Tetragonal Sr2RuAgN from first principles

Sr2RuAgN was built from Sr2PtAgN (P4/mmm) by replacing Pt by Ru.

Method
The geometry is from r2SCAN (our DFT code, 500 eV cutoff) under symmetry constraints. Values from the hybrid HSE06 (our DFT code) follow a separate relaxation.

Computing times, on virtual CPUs of a shared AMD EPYC server
Method | k-points | One run
r2SCAN (our DFT code) | 7×7×10 | 46 s on 1 CPU
r2SCAN+SOC (our DFT code) | 7×7×10 | 72 s on 1 CPU
mBEEF (VASP) | 7×7×10 | not given
HSE06 (our DFT code) | 6×6×8 | 43 s on 4 CPUs
HSE03 (our DFT code) | 6×6×8 | 42 s on 4 CPUs
PBEsol+DMFT (w2dynamics) | 12×8×8 | not given
One run is the wall time to compute the 5-atom cell from scratch, at fixed geometry with those k-points, plus any analysis of its bands, orbitals and charges, which differs between methods. DMFT's k-points and times are for primitive cells, which can have fewer atoms, and one run covers its bands and all the iterations of its loop.

The plasma energy is the unscreened one, from the bands' slopes on the Fermi surface, which was sampled on a fine grid of its own, and not on the k-mesh. It is not the plasmon's energy, which is shifted by transitions between bands. Among metals that have been measured, Drude fits to optical data mostly come within 10% of such values for simple and noble metals. They are up to about 40% lower for transition metals and their compounds, and lower still for strongly correlated ones. The mean over directions is a root mean square, and can be far from the value in any one direction: here the values in the basal plane and along c differ by a factor of up to 3.0. The resistivity is only the part that phonons cause in a perfect, ordered crystal, by the Boltzmann equation with harmonic phonons and no thermal expansion. In tests, half of 74 compounds measured 1.1 to 2 times r2SCAN's value, or 1.2 to 2.1 times PBEsol's, in part from their defects. A quarter measured more, carbides often several times as much, and a few about a third less than was computed. The mean over directions is the inverse of the mean conductivity, and is near a polycrystal's value. HSE06 tends to make a metal's bands too wide and its moments too large, so a GGA is often nearer to measurement.

Structure
The crystal is tetragonal (P4/mmm). Its primitive cell in extended XYZ format, in Å:
5
Lattice="5.4274 0 0 0 5.4274 0 0 0 3.7873" pbc="T T T"
N 0 0 1.894
Sr 0 2.714 1.894
Sr 2.714 0 1.894
Ag 2.714 2.714 0
Ru 0 0 0

Stability
At 0 K, r2SCAN finds no imaginary vibration in a supercell of 80 atoms.

Properties
Property | Method and value
Formation energy (eV/atom) | r2SCAN gives −0.421, HSE06 gives −0.345
Volume per atom (Å³) | r2SCAN gives 22.31, HSE06 gives 22.52
Resistivity from phonons at 300 K (mean over directions), in μΩ cm | r2SCAN gives 9.8
Drude plasma energy (mean over directions), in eV | r2SCAN gives 4.41

It has no band gap in r2SCAN. It has none in HSE06 or HSE03 either. Dynamical mean-field theory (PBEsol+DMFT in w2dynamics; U = 4.8 eV and J = 0.62 eV on Ru d; a static U of 6 eV on N p) describes the paramagnet at 600 K. Such results depend on U and J, and some true Mott insulators stay metals. The paramagnet is a Fermi liquid. It has a mass enhancement of 1.1 and no large unscreened d moment.